Relaxed structures: WMoS4

In WMoS4, one S atom in 16 (next to 3 W) was replaced by N or Cl. All runs used one cell of 24 atoms, in which the atoms and the lattice relaxed.

N substituting for S (next to 3 W) in WMoS4 (P-6m2), 1 in 16, relaxed in PBE+D3(BJ) (VASP):
{"group": "P3m1", "cell": {"a": 6.282, "c": 12.026}, "sites": [["Mo", "1a", 0, 0, 0.9994], ["Mo", "3d", 0.5, 0, 0.0003], ["N", "1a", 0, 0, 0.4104], ["S", "1a", 0, 0, 0.6374], ["S", "1b", "1/3", "2/3", 0.1304], ["S", "1b", "1/3", "2/3", 0.8698], ["S", "3d", 0.3319, 0.166, 0.1303], ["S", "3d", 0.3344, 0.1672, 0.8698], ["S", "3d", 0.5009, 0.0019, 0.6247], ["S", "3d", 0.501, 0.0019, 0.3652], ["W", "1b", "1/3", "2/3", 0.4947], ["W", "3d", 0.3185, 0.1592, 0.4956]]}

Cl substituting for S (next to 3 W) in WMoS4 (P-6m2), 1 in 16, spin-polarized, relaxed in PBE+D3(BJ) (VASP):
{"group": "P3m1", "cell": {"a": 6.29, "c": 12.108}, "sites": [["Cl", "1a", 0, 0, 0.3594], ["Mo", "1a", 0, 0, 0], ["Mo", "3d", 0.0004, 0.5002, 0.9998], ["S", "1a", 0, 0, 0.6303], ["S", "1b", "1/3", "2/3", 0.1297], ["S", "1b", "1/3", "2/3", 0.87], ["S", "3d", 0.0012, 0.5006, 0.3701], ["S", "3d", 0.3331, 0.1665, 0.8703], ["S", "3d", 0.3335, 0.1668, 0.1294], ["S", "3d", 0.5015, 0.003, 0.632], ["W", "1b", "1/3", "2/3", 0.5013], ["W", "3d", 0.3355, 0.1677, 0.5014]]}
